Relaxed structures: GaScO3

One point defect at a time was put into GaScO3: O vacancy (next to 1 Ga and 2 Sc); O vacancy (next to 1 Ga and 3 Sc); Ga-on-Sc antisite (6-fold site). The perfect cell has 30 atoms. Its lattice was held, and the atoms relaxed.

A neutral O vacancy (next to 1 Ga and 2 Sc) in GaScO3 (Cm), 30-atom cell, relaxed in PBE:
29
Lattice="-1.4865 3.2 5.9053 -4.9302 1.6 -5.8617 -6.4167 -4.8 0.0435" pbc="T T T"
O -5.31 0.07 -4.325
Ga -9.766 -1.643 -3.969
O -7.803 -1.605 -3.321
O -3.557 1.623 -2.562
O -10.038 -0.185 -2.446
Sc -7.962 -3.19 -1.787
Sc -8.039 0.01 -1.805
O -5.92 0.034 -1.452
O -5.958 3.195 -1.488
Ga -4.954 -1.582 -1.187
Ga -4.927 1.628 -1.224
Ga -11.359 -0.044 -1.107
O -1.944 0.01 -0.657
O -8.138 -1.587 -0.484
O -8.269 1.589 -0.505
O -4.578 1.673 0.632
O -4.644 -1.669 0.66
O -10.927 0.001 0.717
Sc -1.592 -0.008 1.26
Sc -7.638 -1.58 1.4
Sc -7.685 1.579 1.355
O -6.793 -3.297 1.578
Ga -5.099 0.038 1.781
Ga -4.823 3.238 1.861
O -9.294 -1.586 2.565
O -3.125 -0.007 2.572
O -5.133 1.732 3.354
Sc -3.119 1.588 4.036
O -7.337 -0.027 4.294

A neutral O vacancy (next to 1 Ga and 3 Sc) in GaScO3 (Cm), 30-atom cell, relaxed in PBE:
29
Lattice="-1.4865 3.2 5.9053 -4.9302 1.6 -5.8617 -6.4167 -4.8 0.0435" pbc="T T T"
Ga -9.551 -1.573 -4.065
O -10.054 0.176 -2.484
O -3.63 1.404 -2.485
Sc -8.084 -3.279 -1.757
Sc -8.103 0.068 -1.764
O -5.995 -0.01 -1.503
O -5.899 3.171 -1.507
Ga -4.956 -1.579 -1.221
Ga -11.391 0.011 -1.157
Ga -4.96 1.557 -1.152
O -8.337 -1.608 -0.641
O -1.815 -0.022 -0.553
O -8.368 1.634 -0.548
O -4.511 -1.499 0.607
O -10.957 -0.082 0.674
O -4.516 1.587 0.68
Sc -7.802 -1.62 1.273
Sc -1.31 0.023 1.35
Sc -7.985 1.608 1.339
O -6.839 0.06 1.538
O -6.626 -3.159 1.576
O -6.802 3.111 1.58
Ga -4.875 0.023 1.871
Ga -4.864 3.165 1.883
O -9.342 -1.604 2.601
O -2.927 -0.001 2.571
O -5.084 1.603 3.335
Sc -3.056 1.608 4.056
O -7.444 0.029 4.412

A neutral Ga-on-Sc antisite (6-fold site) in GaScO3 (Cm), 30-atom cell, relaxed in PBE:
30
Lattice="-1.4865 3.2 5.9053 -4.9302 1.6 -5.8617 -6.4167 -4.8 0.0435" pbc="T T T"
O -5.284 0.023 -4.329
Ga -9.773 -1.61 -3.995
O -7.902 -1.653 -3.277
O -10.031 0.019 -2.5
O -3.55 1.599 -2.532
Ga -8.032 -3.198 -1.84
Sc -8.005 -0.012 -1.781
O -5.896 0.014 -1.454
O -5.905 3.182 -1.456
Ga -4.963 -1.613 -1.173
Ga -11.392 0.012 -1.152
Ga -4.888 1.601 -1.157
O -1.884 0.08 -0.677
O -8.304 -1.681 -0.624
O -8.317 1.604 -0.562
O -4.505 -1.617 0.671
O -10.952 0.011 0.694
O -4.502 1.607 0.696
Sc -1.452 0.017 1.232
Sc -7.865 -1.615 1.283
Sc -7.835 1.595 1.335
O -6.761 -0.023 1.534
O -6.767 -3.203 1.602
Ga -4.856 -0.009 1.888
Ga -4.849 3.221 1.868
O -9.393 -1.545 2.615
O -2.971 -0.004 2.566
O -5.112 1.581 3.362
Sc -3.082 1.612 4.068
O -7.474 0.005 4.401
